Crystal record: YMo4Cu3O12 (Im-3)

This crystal was built from YCr4Cu3O12 (Im-3) by replacing Cr by Mo.

The geometry is from r2SCAN (our DFT code, 500 eV cutoff) under symmetry constraints. Values from PBEsol (our DFT code) and the machine-learned potential SevenNet-l3i5 follow a separate relaxation.

Computing times, on virtual CPUs of a shared AMD EPYC server
Method | k-points | One run
r2SCAN (our DFT code) | 7×7×7 | 78 s on 1 CPU
PBEsol (our DFT code) | 7×7×7 | 44 s on 1 CPU
rMS-RPBEl (VASP) | 7×7×7 | not given
r2SCAN+rVV10 (our DFT code) | 7×7×7 | 63 s on 1 CPU
SevenNet-l3i5 | n/a | 2.2 s on 1 CPU
One run is the wall time to compute the 20-atom cell from scratch, at fixed geometry with those k-points, plus any analysis of its bands, orbitals and charges, which differs between methods.

The density of states is a broadened average over interpolated bands, and can be 20% or more from the value at the Fermi level itself.

data_YMo4Cu3O12
_symmetry_space_group_name_H-M 'Im-3'
_symmetry_Int_Tables_number 204
_cell_length_a 7.535
_cell_length_b 7.535
_cell_length_c 7.535
_cell_angle_alpha 90
_cell_angle_beta 90
_cell_angle_gamma 90
loop_
_atom_site_label
_atom_site_fract_x
_atom_site_fract_y
_atom_site_fract_z
O1 0 0.2948 0.1798
Mo1 0.25 0.25 0.25
Cu1 0 0 0.5
Y1 0 0 0

Property | r2SCAN | PBEsol | SevenNet-l3i5
Formation energy (eV/atom) | −1.836 | −1.729 | n/a
Volume per atom (Å³) | 10.69 | 10.53 | 11.47
Bulk modulus (GPa) | 227 | 230 | n/a
Density of states within 0.4 eV of E_F (states/eV per atom) | 0.51 | 0.53 | n/a
Shear modulus (GPa) | 72 | 66 | n/a
Debye temperature from elasticity (K) | 500 | 479 | n/a
Highest phonon at Γ (cm⁻¹) | n/a | 635 | 542

It has no band gap in r2SCAN, and the states at the Fermi level are mainly Mo d and O p. The hybrid HISS in our DFT code has no result, as its electronic state failed the program's own checks. The hybrid HSE06 in our DFT code has no result, as its electronic state failed the program's own checks.

At 0 K, PBEsol finds no imaginary vibration at the zone centre, though SevenNet-l3i5 finds it unstable, with imaginary vibration at the zone centre (down to 157i cm⁻¹).